Relaxed structures: IrSn2

The outermost plane of Sn on both faces of a (311) film of IrSn2 was replaced by Ga, Ge or Pb. The film has 12 atoms in its cell. They relaxed, at the in-plane lattice that an earlier step gave it.

A (311) film of IrSn2, about 8 Å thick, relaxed in PBEsol:
12
Lattice="4.4886 0 0 -2.2443 7.4435 0 0 0 19.6988" pbc="T T F"
Sn 0 6.479 6.555
Sn 0 1.251 7.246
Ir 0 3.954 7.289
Sn 2.244 3.342 8.455
Ir 2.244 0.607 8.82
Sn 0 5.37 9.502
Sn 0 0.043 10.197
Ir 2.244 4.807 10.879
Sn 2.244 2.071 11.244
Ir 0 1.459 12.41
Sn 0 4.162 12.453
Sn 2.244 6.378 13.143

A (311) film of IrSn2, about 8 Å thick, with Ga for the outermost Sn, relaxed in PBEsol:
12
Lattice="4.4886 0 0 -2.2443 7.4435 0 0 0 19.5868" pbc="T T F"
Ga 0 6.455 6.784
Sn 0 1.415 7.17
Ir 0 4.098 7.301
Sn 2.244 3.404 8.395
Ir 2.244 0.649 8.66
Sn 0 5.383 9.583
Sn 0 0.03 10.004
Ir 2.244 4.764 10.927
Sn 2.244 2.01 11.192
Ir 0 1.315 12.286
Sn 0 3.998 12.417
Ga 2.244 6.402 12.802

A (311) film of IrSn2, about 8 Å thick, with Ge for the outermost Sn, relaxed in PBEsol:
12
Lattice="4.4886 0 0 -2.2443 7.4435 0 0 0 19.5868" pbc="T T F"
Ge 0 6.406 6.82
Sn 0 1.41 7.168
Ir 0 4.087 7.267
Sn 2.244 3.381 8.41
Ir 2.244 0.579 8.616
Sn 0 5.363 9.567
Sn 0 0.05 10.019
Ir 2.244 4.834 10.971
Sn 2.244 2.032 11.177
Ir 0 1.326 12.319
Sn 0 4.003 12.418
Ge 2.244 6.451 12.767

A (311) film of IrSn2, about 8 Å thick, with Pb for the outermost Sn, relaxed in PBEsol:
12
Lattice="4.4886 0 0 -2.2443 7.4435 0 0 0 19.5868" pbc="T T F"
Pb 0 6.476 6.26
Ir 0 3.897 7.226
Sn 0 1.184 7.285
Sn 2.244 3.349 8.398
Ir 2.244 0.623 8.816
Sn 0 5.398 9.364
Sn 0 0.015 10.223
Ir 2.244 4.79 10.77
Sn 2.244 2.064 11.189
Sn 0 4.229 12.302
Ir 0 1.517 12.361
Pb 2.244 6.381 13.327
